Relaxed structures: HfNi9Si2

One point defect at a time was put into HfNi9Si2: Hf-on-Si antisite; Ni vacancy (site 2 of 4). The perfect cell has 48 atoms. Its lattice was held, and the atoms relaxed.

HfNi9Si2 (P4/mmm), relaxed in r2SCAN:
{"group": "P4/mmm", "cell": {"a": 3.571, "c": 10.47}, "sites": [["Hf", "1a", 0, 0, 0], ["Ni", "1c", 0.5, 0.5, 0], ["Ni", "2e", 0, 0.5, 0.5], ["Ni", "2h", 0.5, 0.5, 0.3417], ["Ni", "4i", 0, 0.5, 0.1829], ["Si", "2g", 0, 0, 0.3396]]}

HfNi9Si2 (P4/mmm), relaxed in PBEsol:
{"group": "P4/mmm", "cell": {"a": 3.56, "c": 10.473}, "sites": [["Hf", "1a", 0, 0, 0], ["Ni", "1c", 0.5, 0.5, 0], ["Ni", "2e", 0, 0.5, 0.5], ["Ni", "2h", 0.5, 0.5, 0.3413], ["Ni", "4i", 0, 0.5, 0.182], ["Si", "2g", 0, 0, 0.3394]]}

A neutral Hf-on-Si antisite in HfNi9Si2 (P4/mmm), 48-atom cell, relaxed in r2SCAN:
{"group": "I4mm", "cell": {"a": 7.142, "c": 20.94}, "sites": [["Hf", "2a", 0, 0, 0.0021], ["Hf", "2a", 0, 0, 0.1711], ["Hf", "2a", 0, 0, 0.4993], ["Hf", "4b", 0, 0.5, 0.497], ["Ni", "8c", 0.2442, 0.2442, 0.6709], ["Ni", "8c", 0.2469, 0.2469, 0.8302], ["Ni", "8c", 0.2495, 0.2495, 0.4988], ["Ni", "8d", 0, 0.2463, 0.751], ["Ni", "8d", 0, 0.2475, 0.4075], ["Ni", "8d", 0, 0.2479, 0.9093], ["Ni", "8d", 0, 0.2484, 0.5896], ["Ni", "8d", 0, 0.2604, 0.0888], ["Ni", "8d", 0, 0.2636, 0.2537], ["Si", "2a", 0, 0, 0.3266], ["Si", "2a", 0, 0, 0.6693], ["Si", "2a", 0, 0, 0.8307], ["Si", "4b", 0, 0.5, 0.1702], ["Si", "4b", 0, 0.5, 0.3337]]}

A neutral Hf-on-Si antisite in HfNi9Si2 (P4/mmm), 48-atom cell, relaxed in PBEsol:
{"group": "I4mm", "cell": {"a": 7.12, "c": 20.946}, "sites": [["Hf", "2a", 0, 0, 0.0019], ["Hf", "2a", 0, 0, 0.1707], ["Hf", "2a", 0, 0, 0.4992], ["Hf", "4b", 0, 0.5, 0.4973], ["Ni", "8c", 0.2444, 0.2444, 0.6707], ["Ni", "8c", 0.2472, 0.2472, 0.8303], ["Ni", "8c", 0.2495, 0.2495, 0.4989], ["Ni", "8d", 0, 0.2465, 0.751], ["Ni", "8d", 0, 0.2479, 0.408], ["Ni", "8d", 0, 0.2482, 0.9097], ["Ni", "8d", 0, 0.2484, 0.5892], ["Ni", "8d", 0, 0.2598, 0.0885], ["Ni", "8d", 0, 0.2625, 0.2534], ["Si", "2a", 0, 0, 0.3272], ["Si", "2a", 0, 0, 0.6692], ["Si", "2a", 0, 0, 0.8308], ["Si", "4b", 0, 0.5, 0.17], ["Si", "4b", 0, 0.5, 0.3335]]}

A neutral Ni vacancy (site 2 of 4) in HfNi9Si2 (P4/mmm), 48-atom cell, relaxed in r2SCAN:
{"group": "Immm", "cell": {"a": 7.142, "b": 7.142, "c": 20.94}, "sites": [["Hf", "8m", 0.2482, 0.5, 0.2494], ["Ni", "2b", 0, 0.5, 0.5], ["Ni", "2c", 0, 0, 0.5], ["Ni", "2d", 0, 0.5, 0], ["Ni", "4i", 0, 0, 0.1593], ["Ni", "4i", 0, 0, 0.3416], ["Ni", "4j", 0, 0.5, 0.1557], ["Ni", "4j", 0, 0.5, 0.342], ["Ni", "8l", 0, 0.2351, 0.0761], ["Ni", "8l", 0, 0.2489, 0.2501], ["Ni", "8l", 0, 0.2494, 0.4207], ["Ni", "8n", 0.2478, 0.2513, 0.5], ["Ni", "16o", 0.2485, 0.2495, 0.1578], ["Si", "8m", 0.2483, 0, 0.0791], ["Si", "8m", 0.2494, 0, 0.4204]]}

A neutral Ni vacancy (site 2 of 4) in HfNi9Si2 (P4/mmm), 48-atom cell, relaxed in PBEsol:
{"group": "Immm", "cell": {"a": 7.12, "b": 7.12, "c": 20.946}, "sites": [["Hf", "8m", 0.2483, 0, 0.2505], ["Ni", "2a", 0, 0, 0], ["Ni", "2c", 0, 0, 0.5], ["Ni", "2d", 0, 0.5, 0], ["Ni", "4i", 0, 0, 0.1585], ["Ni", "4i", 0, 0, 0.3438], ["Ni", "4j", 0, 0.5, 0.1589], ["Ni", "4j", 0, 0.5, 0.3404], ["Ni", "8l", 0, 0.2504, 0.0795], ["Ni", "8l", 0, 0.2511, 0.2499], ["Ni", "8l", 0, 0.2643, 0.4237], ["Ni", "8n", 0.2478, 0.249, 0], ["Ni", "16o", 0.2485, 0.2506, 0.3417], ["Si", "8m", 0.2479, 0.5, 0.421], ["Si", "8m", 0.2495, 0.5, 0.0798]]}
